NbVSe5 (Cm)

NbVSe5 was modelled from NbVO5 (Cm; itself made from Nb2O5 by substitution) by replacing O by Se.

How was it computed?
The geometry is from PBEsol (VASP, 520 eV cutoff) under symmetry constraints. Single-point runs followed with r2SCAN (VASP).

Computing times, on virtual CPUs of a shared server
Method | k-points | One run
PBEsol (VASP) | 9×9×8 | 4.9 min on 16 CPUs
r2SCAN (VASP) | 9×9×8 | 19 min on 16 CPUs
One run is the wall time to compute the 7-atom cell from scratch, at fixed geometry with those k-points, plus any analysis of its bands, orbitals and charges, which differs between methods.

A machine-learned potential finds that this structure, once disturbed, distorts and gains at least 99 meV per atom. The density of states is a broadened average over interpolated bands, and can be 20% or more from the value at the Fermi level itself. The spins were started parallel, and another order may lie lower.

Where are the atoms?
The crystal is monoclinic (Cm). Its primitive cell in extended XYZ format, in Å:
7
Lattice="7.7393 -2.4193 0.2532 7.7393 2.4193 0.2532 0.0955 0 5.0159" pbc="T T T"
Se 13.327 0 2.686
Se 2.277 0 2.898
Se 15.395 0 0.613
Se 10.765 0 5.255
Se 5.018 0 5.173
V 13.212 0 4.891
Nb 2.304 0 0.574

What does the calculation predict?
Method | Formation energy (eV/atom) | Spin moment per atom (μB) | Volume per atom (Å³) | Density of states at E_F (states/eV per atom)
PBEsol | −0.328 | 0.11 | 26.82 | 0.42
r2SCAN | n/a | 0.13 | n/a | 0.29

It has no band gap in PBEsol, and the states at the Fermi level are mainly V d and Se p.